TaVIn (Imma)

This crystal was modelled from TaVGa (Imma) by replacing Ga by In.

How was it computed?
Structure relaxed by r2SCAN in a DFT program. Relaxed separately: the hybrid HSE06, PBEsol and the machine-learned potential MACE-MPA-0.

Computing times, on virtual CPUs of a shared AMD EPYC server
Method | k-points | One run
r2SCAN | 10×10×10 | 1.9 min on 1 CPU
PBEsol | 10×10×10 | 67 s on 1 CPU
r2SCAN+SOC | 10×10×10 | 1.7 min on 2 CPUs
HSE06 | 8×8×8 | 52 s on 6 CPUs
MACE-MPA-0 | n/a | under 1 s on 1 CPU
PBEsol+DMFT (w2dynamics) | 8×8×8 | not given
One run is the wall time to compute the 6-atom cell from scratch, at fixed geometry with those k-points, plus any analysis of its bands, orbitals and charges, which differs between methods. DMFT's k-points and times are for primitive cells, which can have fewer atoms, and one run covers its bands and all the iterations of its loop.

HSE06 tends to make a metal's bands too wide and its moments too large, so a GGA is often nearer to measurement. The density of states is a broadened average over interpolated bands, and can be 20% or more from the value at the Fermi level itself.

Where are the atoms?
The crystal is orthorhombic (Imma). Its primitive cell in fractional coordinates:
a, b, c = 5.306, 5.306, 5.306 Å; α, β, γ = 123.09°, 118.67°, 88.53°
V 0 0.5 0
V 0 0 0.5
In 0.5 0 0.5
In 0 0 0
Ta 0.3772 0.6272 0.75
Ta 0.6228 0.3728 0.25

What is known of its stability?
At 0 K, r2SCAN finds no imaginary vibration at the zone centre, though MACE-MPA-0 finds it unstable, with imaginary vibration at the zone centre (down to 60i cm⁻¹). In r2SCAN it is unstable against its elements.

What does the calculation predict?
Formation energy (eV/atom): r2SCAN gives 0.211, HSE06 gives 0.199, PBEsol gives 0.243, MACE-MPA-0 gives 0.249
Volume per atom (Å³): r2SCAN gives 17.33, HSE06 gives 17.24, PBEsol gives 16.99, MACE-MPA-0 gives 17.63
Bulk modulus (GPa): PBEsol gives 169, MACE-MPA-0 gives 149
Density of states at E_F (states/eV per atom): r2SCAN gives 0.77, HSE06 gives 0.56, PBEsol gives 0.84
Shear modulus (GPa): PBEsol gives 75, MACE-MPA-0 gives 76
Debye temperature from elasticity (K): PBEsol gives 334, MACE-MPA-0 gives 337

It has no band gap in r2SCAN, and the states at the Fermi level are mainly V d and Ta d. It has none in HSE06 either. Dynamical mean-field theory (PBEsol+DMFT in w2dynamics; U = 4.9 eV and J = 0.64 eV on V d) describes the paramagnet at 600 K. Such results depend on U and J. The paramagnet is a Fermi liquid. It has a mass enhancement of 1.2 and no large unscreened d moment.